Monoclinic YSc4In2N7 from first principles

The starting structure is that of ScN (Fm-3m), with 1/7 of the Sc replaced by Y and 2/7 of the Sc replaced by In in one ordered arrangement.

Structure relaxed by PBEsol in the program VASP. Also run on that structure: rSCAN (VASP). Relaxed separately: the machine-learned potential MACE-MPA-0+D3(BJ).

Computing times, on virtual CPUs of a shared server
Method | k-points | One run
PBEsol (VASP) | 8×8×4 | 3.3 min on 4 CPUs
rSCAN (VASP) | 8×8×4 | 6 min on 6 CPUs
MACE-MPA-0+D3(BJ) | n/a | under 1 s on 1 CPU
One run is the wall time to compute the 14-atom cell from scratch, at fixed geometry with those k-points, plus any analysis of its bands, orbitals and charges, which differs between methods.

The crystal is monoclinic (Cm). Its primitive cell in POSCAR format:
YSc4In2N7
1.0
-3.2533 0 0
1.6267 -7.0563 0
0 2.9168 7.3444
N Sc Y In
7 4 1 2
Direct
0.9994 0.9989 0.4995
0.5734 0.1467 0.2314
0.1377 0.2753 0.914
0.7104 0.4207 0.6334
0.2897 0.5794 0.3668
0.8621 0.7241 0.0784
0.428 0.856 0.7761
0.5681 0.1363 0.7091
0.1428 0.2856 0.4341
0.8575 0.7151 0.5726
0.432 0.864 0.2902
0.7142 0.4285 0.1417
0.9999 0.9998 0.0021
0.2848 0.5697 0.8507

Property | Method and value
Band gap (eV) | PBEsol gives 0.78, rSCAN gives 1.26
Formation energy (eV/atom) | PBEsol gives −1.382, MACE-MPA-0+D3(BJ) gives −1.414
Volume per atom (Å³) | PBEsol gives 12.04, MACE-MPA-0+D3(BJ) gives 12.06
Bulk modulus (GPa) | MACE-MPA-0+D3(BJ) gives 182
Harmonic-mean electron mass (m_e) | PBEsol gives 0.365, rSCAN gives 0.403

In PBEsol the valence edge is mainly N p; the conduction edge is mainly Sc d and Y d.

At 0 K, MACE-MPA-0+D3(BJ) finds no imaginary vibration in a supercell of 56 atoms.